Crystal record: ZrTa3WC5 (Cm)

The starting structure is that of TaC (Fm-3m), with 1/5 of the Ta replaced by Zr and 1/5 of the Ta replaced by W in one ordered arrangement.

How was it computed?
We optimised the atoms and lattice with plane-wave PBEsol in VASP, keeping the symmetry. For comparison we relaxed it with the machine-learned potential MACE-MPA-0.

Computing times, on virtual CPUs of a shared server
Method | k-points | One run
PBEsol (VASP) | 11×11×11 | not given
r2SCAN (Quantum ESPRESSO) | 11×11×11 | 30 min on 16 CPUs
MACE-MPA-0 | n/a | under 1 s on 1 CPU
One run is the wall time to compute the 10-atom cell from scratch, at fixed geometry with those k-points, plus any analysis of its bands, orbitals and charges, which differs between methods.

The density of states is a broadened average over interpolated bands, and can be 20% or more from the value at the Fermi level itself. The formation energy's elemental references include diamond-cubic C. The k-mesh alone can make changes of about 3% in the density of states, so its trend here is hardly resolved.

Where are the atoms?
The crystal is monoclinic (Cm). Its primitive cell in JSON:
{"lattice_angstrom": [[0.0, 0.0, -3.1514], [-3.6795, -3.7217, 1.5757], [-5.7878, 3.722, 1.5757]], "species": ["C", "C", "C", "C", "C", "Zr", "Ta", "Ta", "Ta", "W"], "fractional": [[0.8001, 0.9016, 0.6986], [0.0033, 0.4996, 0.5071], [0.1932, 0.0845, 0.3019], [0.4055, 0.7119, 0.0991], [0.5977, 0.3023, 0.8932], [0.8017, 0.4005, 0.2028], [0.0001, 0.0018, 0.9983], [0.2001, 0.6037, 0.7965], [0.3965, 0.1946, 0.5985], [0.6017, 0.7995, 0.4039]]}

What is known of its stability?
At 0 K, MACE-MPA-0 finds no imaginary vibration in a supercell of 80 atoms.

What does the calculation predict?
Property | Method and value
Formation energy (eV/atom) | PBEsol gives −0.581, MACE-MPA-0 gives −0.575
Volume per atom (Å³) | PBEsol gives 11.10, MACE-MPA-0 gives 11.35
Bulk modulus (GPa) | MACE-MPA-0 gives 367
Density of states at E_F (states/eV per atom) | PBEsol gives 0.33

It has no band gap in PBEsol, and the states at the Fermi level are mainly Ta d and W d.